Relaxed structures: Sc2InGaO6

One point defect at a time was put into Sc2InGaO6: Sc vacancy (site 2 of 2); In vacancy. The perfect cell has 40 atoms. Its lattice was held, and the atoms relaxed.

A neutral Sc vacancy (site 2 of 2) in Sc2InGaO6 (R3), 40-atom cell, spin-polarized, relaxed in r2SCAN (VASP):
{"group": "R3", "cell": {"a": 10.603, "c": 14.204}, "sites": [["Ga", "3a", 0, 0, 0.1613], ["Ga", "9b", 0.1652, 0.8231, 0.4843], ["In", "3a", 0, 0, 0.6426], ["In", "9b", 0.1694, 0.8252, 0.9736], ["O", "9b", 0.0017, 0.3566, 0.249], ["O", "9b", 0.0027, 0.8512, 0.2378], ["O", "9b", 0.0156, 0.6713, 0.0837], ["O", "9b", 0.019, 0.18, 0.0844], ["O", "9b", 0.0228, 0.8336, 0.5783], ["O", "9b", 0.1312, 0.4646, 0.0843], ["O", "9b", 0.1569, 0.0061, 0.7539], ["O", "9b", 0.168, 0.6882, 0.5822], ["Sc", "3a", 0, 0, 0.8574], ["Sc", "9b", 0.0003, 0.5008, 0.8565], ["Sc", "9b", 0.1663, 0.3361, 0.6924]]}

A neutral Sc vacancy (site 2 of 2) in Sc2InGaO6 (R3), 40-atom cell, spin-polarized, relaxed in PBEsol (VASP):
{"group": "R3", "cell": {"a": 10.578, "c": 14.152}, "sites": [["Ga", "3a", 0, 0, 0.1562], ["Ga", "9b", 0.1668, 0.8266, 0.4813], ["In", "3a", 0, 0, 0.6434], ["In", "9b", 0.1717, 0.8243, 0.9748], ["O", "9b", 0.0024, 0.3566, 0.2507], ["O", "9b", 0.0046, 0.8524, 0.2359], ["O", "9b", 0.0155, 0.6719, 0.084], ["O", "9b", 0.0175, 0.1756, 0.0844], ["O", "9b", 0.0229, 0.8325, 0.5799], ["O", "9b", 0.1331, 0.4636, 0.0859], ["O", "9b", 0.1547, 0.0036, 0.7549], ["O", "9b", 0.1666, 0.6879, 0.5822], ["Sc", "3a", 0, 0, 0.8591], ["Sc", "9b", 0.1663, 0.3362, 0.6921], ["Sc", "9b", 0.168, 0.3383, 0.1882]]}

A neutral In vacancy in Sc2InGaO6 (R3), 40-atom cell, spin-polarized, relaxed in r2SCAN (VASP):
{"group": "R3", "cell": {"a": 10.603, "c": 14.204}, "sites": [["Ga", "3a", 0, 0, 0.1472], ["Ga", "9b", 0.0031, 0.5018, 0.1423], ["In", "9b", 0.0018, 0.5035, 0.6418], ["O", "9b", 0.0025, 0.8576, 0.2483], ["O", "9b", 0.0058, 0.3533, 0.2523], ["O", "9b", 0.0138, 0.6743, 0.0835], ["O", "9b", 0.0148, 0.1725, 0.0862], ["O", "9b", 0.0286, 0.8111, 0.5781], ["O", "9b", 0.163, 0.4866, 0.0892], ["O", "9b", 0.1691, 0.0108, 0.7578], ["O", "9b", 0.1692, 0.6944, 0.581], ["Sc", "3a", 0, 0, 0.3579], ["Sc", "3a", 0, 0, 0.8335], ["Sc", "9b", 0.0056, 0.4992, 0.8534], ["Sc", "9b", 0.0078, 0.4982, 0.3597]]}

A neutral In vacancy in Sc2InGaO6 (R3), 40-atom cell, spin-polarized, relaxed in PBEsol (VASP):
{"group": "R3", "cell": {"a": 10.578, "c": 14.152}, "sites": [["Ga", "3a", 0, 0, 0.145], ["Ga", "9b", 0.0055, 0.5025, 0.1416], ["In", "9b", 0.0023, 0.5034, 0.6416], ["O", "9b", 0.0027, 0.8576, 0.2483], ["O", "9b", 0.0071, 0.3542, 0.2523], ["O", "9b", 0.0127, 0.6743, 0.0833], ["O", "9b", 0.0144, 0.1738, 0.0866], ["O", "9b", 0.0299, 0.8077, 0.5775], ["O", "9b", 0.1649, 0.4866, 0.0888], ["O", "9b", 0.1702, 0.0124, 0.7577], ["O", "9b", 0.1757, 0.6937, 0.584], ["Sc", "3a", 0, 0, 0.3567], ["Sc", "3a", 0, 0, 0.8335], ["Sc", "9b", 0.0044, 0.5002, 0.8542], ["Sc", "9b", 0.009, 0.4992, 0.359]]}
